Computed properties of CdSnSTe (Cm)

CdSnSTe was modelled from PbSnSTe (P21/m; itself made from PbS by substitution) by replacing Pb by Cd, then rearranging the Sn and Cd atoms into a pattern of space group P1.

How was it computed?
PBEsol: plane-wave DFT (GPAW), gave the structure
PET-OMat-S: machine-learned potential, relaxed for itself
r2SCAN: meta-GGA DFT (VASP), relaxed for itself

Computing times, on virtual CPUs of a shared Intel Xeon server
Method | k-points | One run
PBEsol (GPAW) | 4×4×4 | 2.8 min on 8 CPUs
r2SCAN (VASP) | 4×4×4 | not given
OFR2 (VASP) | 4×4×4 | not given
HSE06 (VASP) | 2×2×2 | not given
PET-OMat-S | n/a | under 1 s on 1 CPU
One run is the wall time to compute the 16-atom cell from scratch, at fixed geometry with those k-points, plus any analysis of its bands, orbitals and charges, which differs between methods. Semilocal runs correct the energies, forces and stresses of HSE06 (VASP) for a coarse k-mesh, and a single run's time leaves them out.

The formation energy's elemental references include the S8 molecule.

What does the calculation predict?
Method | Formation energy (eV/atom) | Volume per atom (Å³) | Bulk modulus (GPa)
PBEsol | −0.351 | 25.05 | n/a
PET-OMat-S | −0.350 | 27.90 | 19
r2SCAN | n/a | 27.68 | n/a

It has no band gap in PBEsol. It has none in HSE06 either.

What is known of its stability?
At 0 K, PET-OMat-S finds no imaginary vibration at the zone centre.

Where are the atoms?
The crystal is monoclinic (Cm). Its primitive cell in extended XYZ format, in Å:
16
Lattice="4.7948 -0.0015 6.6836 -2.4099 4.1746 6.6936 -2.3953 -4.1528 6.6841" pbc="T T T"
S -1.897 -0.984 9.991
S -1.722 2.983 9.97
S -0.549 0.954 16.655
S 1.802 1.152 9.991
Sn 0.592 -1.023 18.168
Sn 3.001 -1.053 11.546
Sn 0.594 -1.027 8.528
Sn -0.587 -3.125 11.546
Cd -0.637 1.103 1.797
Cd -2.993 1.057 8.584
Cd 0.582 3.12 8.584
Cd -0.63 1.092 11.539
Te 0.612 3.12 13.445
Te 0.548 -0.947 13.364
Te -3.007 1.03 13.446
Te -0.612 1.06 6.723